Relaxed structures: Pb5Sn2S5Se2

One point defect at a time was put into Pb5Sn2S5Se2: Se-on-S antisite (site 2 of 5); S vacancy (site 5 of 5). The perfect cell has 42 atoms. Its lattice was held, and the atoms relaxed.

Pb5Sn2S5Se2 (Cm), relaxed in HSE06:
{"group": "Cm", "cell": {"a": 7.325, "b": 4.229, "c": 24.312, "beta": 95.76}, "sites": [["Pb", "2a", 0.0709, 0.5, 0.7122], ["Pb", "2a", 0.1425, 0, 0.4282], ["Pb", "2a", 0.2849, 0, 0.8541], ["Pb", "2a", 0.3567, 0.5, 0.5702], ["Pb", "2a", 0.4286, 0, 0.2862], ["S", "2a", 0.0712, 0, 0.2141], ["S", "2a", 0.2135, 0, 0.6408], ["S", "2a", 0.2854, 0.5, 0.3564], ["S", "2a", 0.4276, 0.5, 0.7829], ["S", "2a", 0.4994, 0, 0.4986], ["Se", "2a", 0.1435, 0.5, 0.9305], ["Se", "2a", 0.3583, 0, 0.0749], ["Sn", "2a", 0.0012, 0, 0.003], ["Sn", "2a", 0.2162, 0.5, 0.148]]}

Pb5Sn2S5Se2 (Cm), relaxed in PBEsol:
{"group": "Cm", "cell": {"a": 7.242, "b": 4.181, "c": 24.03, "beta": 95.77}, "sites": [["Pb", "2a", 0.0715, 0.5, 0.714], ["Pb", "2a", 0.1435, 0, 0.43], ["Pb", "2a", 0.2152, 0.5, 0.1462], ["Pb", "2a", 0.3576, 0.5, 0.572], ["Pb", "2a", 0.4292, 0, 0.2881], ["S", "2a", 0.0005, 0.5, 0.5014], ["S", "2a", 0.0724, 0, 0.2171], ["S", "2a", 0.2146, 0, 0.6435], ["S", "2a", 0.2864, 0.5, 0.3592], ["S", "2a", 0.4287, 0.5, 0.7858], ["Se", "2a", 0.1414, 0.5, 0.9246], ["Se", "2a", 0.3563, 0, 0.0693], ["Sn", "2a", 0.2838, 0, 0.8518], ["Sn", "2a", 0.4987, 0.5, 0.9969]]}

A neutral Se-on-S antisite (site 2 of 5) in Pb5Sn2S5Se2 (Cm), 42-atom cell, relaxed in HSE06:
42
Lattice="6.3437 -3.6625 0 -6.3437 -3.6625 0 2.1146 -1.2208 -24.1892" pbc="T T T"
Sn -0.002 -4.882 -24.11
Sn 4.233 -4.882 -24.111
Sn 2.115 -1.225 -24.111
Se -2.113 -6.104 -22.372
Se 2.114 -6.104 -22.364
Se 0.001 -2.443 -22.372
Sn 0.004 -7.32 -20.612
Sn -2.116 -3.662 -20.612
Sn 2.112 -3.668 -20.612
S -4.229 -4.88 -19.009
S 0.002 -4.885 -19.019
S 4.226 -4.885 -19.009
Pb 2.115 -6.104 -17.282
Pb -0.001 -2.439 -17.282
Pb 4.226 -2.442 -17.282
S -2.122 -3.658 -15.579
S 2.123 -3.656 -15.579
S 6.342 -3.673 -15.579
Pb 4.228 -4.882 -13.866
Pb 2.113 -1.22 -13.866
Pb -0.002 -4.882 -13.844
S -2.098 -6.094 -12.151
S 2.098 -6.094 -12.15
S 0 -2.461 -12.151
Pb 6.343 -3.708 -10.435
Pb -2.155 -3.639 -10.435
Pb 2.153 -3.639 -10.435
Se 0 -4.883 -8.684
S 4.229 -4.883 -8.685
S 2.114 -1.221 -8.685
Pb 2.155 -6.127 -6.931
Pb 4.191 -2.465 -6.931
Pb 0.001 -2.397 -6.931
S 0 -7.307 -5.219
S -2.098 -3.672 -5.22
S 2.099 -3.672 -5.219
Pb 0.001 -4.884 -3.526
Pb 4.23 -4.884 -3.505
Pb 2.116 -1.221 -3.505
Se 2.12 -6.107 -1.663
Se 0.001 -2.436 -1.663
Se 4.224 -2.446 -1.663

A neutral Se-on-S antisite (site 2 of 5) in Pb5Sn2S5Se2 (Cm), 42-atom cell, relaxed in PBEsol:
42
Lattice="6.2721 -3.6212 0 -6.2721 -3.6212 0 2.0907 -1.2071 -23.9088" pbc="T T T"
Sn 0 -4.828 -23.823
Sn 4.182 -4.828 -23.823
Sn 2.091 -1.208 -23.823
Se 2.091 -6.035 -22.097
Se 0.001 -2.415 -22.1
Se 4.182 -2.414 -22.1
Sn 0.001 -7.241 -20.368
Sn -2.091 -3.621 -20.368
Sn 2.09 -3.623 -20.368
S -4.181 -4.827 -18.792
S 0 -4.828 -18.797
S 4.181 -4.829 -18.792
Pb 2.089 -6.034 -17.087
Pb -0.001 -2.414 -17.088
Pb 4.18 -2.413 -17.088
S -2.098 -3.617 -15.406
S 2.098 -3.616 -15.405
S 6.271 -3.63 -15.405
Pb -0.002 -4.827 -13.699
Pb 4.179 -4.827 -13.705
Pb 2.089 -1.206 -13.705
S -2.073 -6.025 -12.017
S 2.073 -6.025 -12.017
S 0 -2.434 -12.017
Pb 6.271 -3.667 -10.323
Pb -2.131 -3.598 -10.323
Pb 2.13 -3.598 -10.323
Se 0 -4.828 -8.586
S 4.182 -4.828 -8.587
S 2.091 -1.207 -8.587
Pb 2.132 -6.059 -6.851
Pb 0.001 -2.368 -6.85
Pb 4.142 -2.438 -6.85
S 0.001 -7.223 -5.155
S -2.073 -3.632 -5.155
S 2.074 -3.632 -5.155
Pb 0.001 -4.829 -3.476
Pb 4.183 -4.829 -3.47
Pb 2.092 -1.208 -3.47
Se 2.096 -6.039 -1.632
Se 0.001 -2.409 -1.632
Se 4.177 -2.418 -1.632

A neutral Se-on-S antisite (site 2 of 5) in Pb5Sn2S5Se2 (Cm), 42-atom cell, relaxed in r2SCAN:
42
Lattice="6.35 -3.6662 0 -6.35 -3.6662 0 2.1167 -1.2221 -24.1994" pbc="T T T"
Sn -0.001 -4.888 -24.115
Sn 4.236 -4.888 -24.116
Sn 2.117 -1.224 -24.116
Se -2.115 -6.11 -22.374
Se 2.116 -6.11 -22.368
Se 0.001 -2.445 -22.374
Sn 0.003 -7.329 -20.618
Sn -2.118 -3.666 -20.618
Sn 2.115 -3.67 -20.618
S -4.233 -4.886 -19.02
S 0.001 -4.889 -19.029
S 4.231 -4.889 -19.02
Pb 2.116 -6.11 -17.292
Pb -0.001 -2.443 -17.293
Pb 4.232 -2.444 -17.293
S -2.125 -3.662 -15.592
S 2.125 -3.66 -15.592
S 6.349 -3.677 -15.592
Pb -0.002 -4.887 -13.86
Pb 4.232 -4.887 -13.875
Pb 2.115 -1.221 -13.875
S -2.099 -6.1 -12.161
S 2.098 -6.1 -12.161
S 0 -2.465 -12.161
Pb 6.349 -3.712 -10.442
Pb -2.157 -3.643 -10.441
Pb 2.156 -3.643 -10.442
Se 0 -4.888 -8.689
S 4.234 -4.888 -8.69
S 2.117 -1.222 -8.69
Pb 2.158 -6.134 -6.936
Pb 4.194 -2.468 -6.936
Pb 0.001 -2.398 -6.936
S 0 -7.312 -5.218
S -2.099 -3.677 -5.218
S 2.099 -3.677 -5.218
Pb 0.001 -4.889 -3.521
Pb 4.234 -4.889 -3.506
Pb 2.118 -1.223 -3.506
Se 2.123 -6.114 -1.655
Se 0.001 -2.438 -1.655
Se 4.229 -2.448 -1.655

A neutral S vacancy (site 5 of 5) in Pb5Sn2S5Se2 (Cm), 42-atom cell, relaxed in HSE06:
41
Lattice="6.3437 -3.6625 0 -6.3437 -3.6625 0 2.1146 -1.2208 -24.1892" pbc="T T T"
Sn 4.224 -4.88 -24.02
Sn 2.109 -1.218 -24.02
Se 2.269 -6.193 -22.327
Se 4.077 -2.532 -22.335
Se 0.002 -2.265 -22.335
Sn 6.338 -3.792 -20.526
Sn -2.234 -3.593 -20.525
Sn 2.224 -3.593 -20.526
S 4.229 -4.884 -19.132
S 2.115 -1.221 -19.132
Pb -1.819 -5.935 -17.251
Pb 1.814 -5.931 -17.257
Pb 0.001 -2.782 -17.251
S 0.001 -7.22 -15.56
S -2.016 -3.719 -15.552
S 2.024 -3.716 -15.56
Pb -4.226 -4.884 -13.826
Pb 0.002 -4.885 -13.831
Pb 4.231 -4.886 -13.826
S 2.204 -6.156 -12.141
S 4.153 -2.48 -12.139
S -0.005 -2.356 -12.139
Pb -2.126 -3.656 -10.404
Pb 2.126 -3.655 -10.399
Pb 6.342 -3.676 -10.399
S 4.233 -4.873 -8.726
S 2.107 -1.23 -8.726
S 0.01 -4.889 -8.65
Pb -2.1 -6.11 -6.97
Pb 2.082 -6.085 -6.968
Pb 0.013 -2.452 -6.97
S 0.003 -7.315 -5.287
S 2.108 -3.67 -5.287
S -2.102 -3.67 -5.217
Pb -4.225 -4.88 -3.543
Pb -0.011 -4.877 -3.544
Pb 4.229 -4.888 -3.543
Se 2.189 -6.147 -1.699
Se -2.119 -6.032 -1.696
Se -0.064 -2.474 -1.696
Sn -2.121 -3.659 -0.117

A neutral S vacancy (site 5 of 5) in Pb5Sn2S5Se2 (Cm), 42-atom cell, relaxed in PBEsol:
41
Lattice="6.2721 -3.6212 0 -6.2721 -3.6212 0 2.0907 -1.2071 -23.9088" pbc="T T T"
Sn -0.009 -4.823 -23.768
Sn 4.183 -4.827 -23.823
Sn 2.09 -1.209 -23.823
Se 2.114 -6.049 -22.003
Se 0.001 -2.388 -22.009
Se 4.159 -2.429 -22.009
Sn -0.001 -7.236 -20.295
Sn -2.101 -3.615 -20.3
Sn 2.084 -3.623 -20.295
S -4.182 -4.826 -18.791
S 4.179 -4.829 -18.791
Pb -2.011 -5.992 -17.155
Pb 2.016 -5.992 -17.16
Pb 0.002 -2.505 -17.155
S 6.27 -3.651 -15.46
S -2.116 -3.607 -15.463
S 2.115 -3.604 -15.46
Pb 0.003 -4.83 -13.763
Pb 4.183 -4.83 -13.733
Pb 2.093 -1.208 -13.733
S 2.085 -6.032 -12.019
S 0.002 -2.415 -12.019
S 4.183 -2.415 -12.019
Pb -2.09 -3.622 -10.325
Pb 2.094 -3.619 -10.321
Pb 6.272 -3.625 -10.321
S -4.18 -4.828 -8.583
S -0.001 -4.827 -8.583
S 4.182 -4.83 -8.583
Pb -2.088 -6.029 -6.902
Pb 2.094 -6.037 -6.902
Pb -0.004 -2.42 -6.902
S 0.003 -7.242 -5.152
S -2.091 -3.621 -5.156
S 2.092 -3.624 -5.152
Pb 0.002 -4.829 -3.489
Pb 4.185 -4.82 -3.488
Pb 2.086 -1.214 -3.488
Se -2.09 -6.032 -1.587
Se 2.098 -6.04 -1.588
Se -0.003 -2.416 -1.587

A neutral S vacancy (site 5 of 5) in Pb5Sn2S5Se2 (Cm), 42-atom cell, relaxed in r2SCAN:
41
Lattice="6.35 -3.6662 0 -6.35 -3.6662 0 2.1167 -1.2221 -24.1994" pbc="T T T"
Sn 4.232 -4.885 -24.031
Sn 2.113 -1.222 -24.031
Se 2.272 -6.2 -22.315
Se 4.075 -2.531 -22.33
Se -0.004 -2.264 -22.33
Sn 6.354 -3.781 -20.53
Sn -2.22 -3.606 -20.527
Sn 2.218 -3.612 -20.53
S 4.228 -4.886 -19.124
S 2.112 -1.219 -19.124
Pb -1.828 -5.952 -17.279
Pb 1.832 -5.946 -17.287
Pb 0.007 -2.773 -17.279
S -0.001 -7.245 -15.575
S -2.029 -3.717 -15.566
S 2.04 -3.709 -15.575
Pb -4.226 -4.891 -13.855
Pb 4.24 -4.893 -13.855
Pb 0.006 -4.891 -13.845
S 2.195 -6.156 -12.145
S 4.166 -2.478 -12.146
S -0.005 -2.369 -12.146
Pb -2.122 -3.663 -10.42
Pb 2.126 -3.663 -10.418
Pb 6.352 -3.675 -10.418
S 0.008 -4.893 -8.656
S 4.235 -4.878 -8.721
S 2.109 -1.228 -8.721
Pb -2.106 -6.115 -6.981
Pb 2.093 -6.096 -6.98
Pb 0.009 -2.451 -6.981
S -0.001 -7.322 -5.276
S 2.107 -3.671 -5.276
S -2.108 -3.671 -5.213
Pb -0.008 -4.884 -3.546
Pb 4.232 -4.886 -3.546
Pb 2.115 -1.222 -3.546
Se 2.185 -6.15 -1.679
Se -2.127 -6.038 -1.679
Se -0.067 -2.472 -1.679
Sn -2.125 -3.661 -0.103
